Crystal record: Ag2In5Al (I4/mmm)

Ag2In5Al was modelled from Ag2Zn5Al (I4mm) by replacing Zn by In.

Structure relaxed by r2SCAN in a DFT program. Relaxed separately: PBEsol and the machine-learned potential MACE-MPA-0.

Computing times, on virtual CPUs of a shared AMD EPYC server
Method | k-points | One run
r2SCAN | 9×9×9 | 1.8 min on 1 CPU
PBEsol | 9×9×9 | 72 s on 1 CPU
r2SCAN+SOC | 9×9×9 | 2.2 min on 2 CPUs
HSE06 | 7×7×7 | 3 min on 8 CPUs
HSE12s | 7×7×7 | 90 s on 8 CPUs
MACE-MPA-0 | n/a | under 1 s on 1 CPU
One run is the wall time to compute the 8-atom cell from scratch, at fixed geometry with those k-points, plus any analysis of its bands, orbitals and charges, which differs between methods.

A machine-learned potential finds that this structure, once disturbed, distorts and gains at least 24 meV per atom. The density of states is a broadened average over interpolated bands, and can be 20% or more from the value at the Fermi level itself.

data_Ag2In5Al
_symmetry_space_group_name_H-M 'I4/mmm'
_symmetry_Int_Tables_number 139
_cell_length_a 6.387
_cell_length_b 6.387
_cell_length_c 8.71
_cell_angle_alpha 90
_cell_angle_beta 90
_cell_angle_gamma 90
loop_
_atom_site_label
_atom_site_fract_x
_atom_site_fract_y
_atom_site_fract_z
Al1 0 0 0
In1 0 0 0.5
In2 0.25 0.25 0.25
Ag1 0 0.5 0

At 0 K, PBEsol finds it unstable, with imaginary vibration at the zone centre (down to 45i cm⁻¹). In r2SCAN it is unstable against its elements.

Property | r2SCAN | PBEsol | MACE-MPA-0
Formation energy (eV/atom) | 0.108 | 0.089 | 0.090
Volume per atom (Å³) | 22.21 | 21.64 | 23.37
Bulk modulus (GPa) | n/a | n/a | 47
Density of states at E_F (states/eV per atom) | 0.44 | 0.46 | n/a
Highest phonon at Γ (cm⁻¹) | n/a | 187 | 153

It has no band gap in r2SCAN. It has none in HSE06 or HSE12s either.